Cubic Au12ZnCu3 from first principles

Au12ZnCu3 was built from Au3Cu (Pm-3m) by replacing 25% of the Cu by Zn in an ordered pattern.

Method
Structure relaxed by r2SCAN in the program VASP. Relaxed separately: PBEsol (VASP), the machine-learned potential PET-OMat-S and SG4 (VASP).

Computing times, on virtual CPUs of a shared Intel Xeon server
Method | k-points | One run
r2SCAN (VASP) | 6×6×6 | 4.5 min on 8 CPUs
PBEsol (VASP) | 6×6×6 | 3.2 min on 2 CPUs
SG4 (VASP) | 6×6×6 | 3 min on 2 CPUs
PET-OMat-S | n/a | under 1 s on 1 CPU
One run is the wall time to compute the 16-atom cell from scratch, at fixed geometry with those k-points, plus any analysis of its bands, orbitals and charges, which differs between methods.

SG4 is a GGA for solids, built on the semiclassical atom's expansion to fourth order. The density of states is a broadened average over interpolated bands, and can be 20% or more from the value at the Fermi level itself.

Structure
data_Au12ZnCu3
_symmetry_space_group_name_H-M 'Im-3m'
_symmetry_Int_Tables_number 229
_cell_length_a 8.044
_cell_length_b 8.044
_cell_length_c 8.044
_cell_angle_alpha 90
_cell_angle_beta 90
_cell_angle_gamma 90
loop_
_atom_site_label
_atom_site_fract_x
_atom_site_fract_y
_atom_site_fract_z
Zn1 0 0 0
Cu1 0 0 0.5
Au1 0 0.2505 0.2505

Properties
Formation energy (eV/atom): r2SCAN gives −0.055, PBEsol gives −0.059, PET-OMat-S gives −0.063, SG4 gives −0.061
Volume per atom (Å³): r2SCAN gives 16.27, PBEsol gives 15.81, PET-OMat-S gives 16.63, SG4 gives 15.76
Bulk modulus (GPa): PET-OMat-S gives 135
Density of states within 0.4 eV of E_F (states/eV per atom): r2SCAN gives 0.27, PBEsol gives 0.28, SG4 gives 0.28

It has no band gap in r2SCAN.

Stability
At 0 K, PET-OMat-S finds no imaginary vibration at the zone centre. Its r2SCAN energy of mixing from Au3Cu and Au3Zn in the Pm-3m structure is −4 meV/atom.